Crystal record: Zr18FeCo4Si4 (Pm)

The starting structure is that of Zr18Co5Sn4 (Pm), with the Co on one of its sites replaced by Fe, and Sn replaced by Si.

Method
VASP relaxed the atoms and the lattice in PBE, with PBE PAW potentials (Si, Fe_pv, Co, Zr_sv), a 520 eV cutoff, Gaussian smearing of 0.1 eV and 4×8×2 k-points along the computed cell's own vectors. The spins are collinear and spin–orbit coupling is left out, so no moment has an orbital part. An atom's moment is the part within a sphere round it, so the atoms' moments needn't add up to the cell's. In a test, such moments on V to Ni lay typically 0.2 to 0.4 μB from measured ordered moments.

Computing times, on virtual CPUs of a shared server
Method | k-points | Work | Runs | Total CPU time
PBE (VASP) | 4×8×2 | 1 cell of 27 atoms, relaxed | 4 | 13 h
A total includes any relaxation, mostly from another method's geometry, and further runs for band edges, spin states, other properties or references, whose cells and meshes can differ.

The PBE formation energy is against the pure elements, each relaxed by the same method, and has no fitted corrections. In a test on known compounds, such values lay typically 0.05 eV per atom from measured enthalpies, and over 0.18 in one case of ten. It doesn't show whether the crystal is stable against other compounds.

Structure
The crystal is monoclinic (Pm). Its 27-atom cell in extended XYZ format, in Å:
27
Lattice="7.5007 0 -0.0067 0 3.5252 0 -3.764 0 19.479" pbc="T T T"
Si 3.743 0 2.157
Si -0.001 0 8.656
Si 3.747 0 15.152
Si -0.007 0 4.325
Fe 3.75 0 10.819
Co 3.723 1.763 19.427
Co 3.728 1.763 6.546
Co 0.007 1.763 12.974
Co -0.021 0 17.309
Zr 1.844 0 19.472
Zr 1.861 0 6.489
Zr -1.868 0 13.018
Zr 4.681 0 4.87
Zr 0.919 0 11.352
Zr -2.842 0 17.842
Zr 0.927 0 1.614
Zr 4.706 0 8.116
Zr 0.955 0 14.588
Zr -0.645 1.763 6.484
Zr 3.122 1.763 12.932
Zr -0.674 1.763 19.437
Zr 5.945 1.763 2.681
Zr 2.224 1.763 9.2
Zr -1.501 1.763 15.725
Zr 2.196 1.763 3.803
Zr -1.602 1.763 10.321
Zr 2.127 1.763 16.79

Spin moments in μB, in the same order of atoms:
PBE: 0.00 0.00 0.00 0.00 1.56 0.01 −0.01 0.00 0.04 0.00 0.02 −0.02 −0.01 0.00 0.00 0.00 −0.02 0.01 0.02 −0.10 0.00 0.00 −0.08 0.00 0.00 −0.08 0.01

Results
Property | Method and value
Net spin moment of the 27-atom cell | PBE gives 1.14 μB
Formation energy | PBE gives −0.417 eV/atom
Volume | PBE gives 19.07 Å³ per atom

In PBE the state given has parallel spins, and no gap or one of under 0.1 eV. Its spins started with sizes of 3 μB on Fe and 2.5 μB on Co. The crystal was relaxed from a start with parallel spins. No other order was tried, so the true one is left open. The relaxation kept the symmetry of the atoms and their starting spins. Any distortions of under 0.02 Å were then averaged out.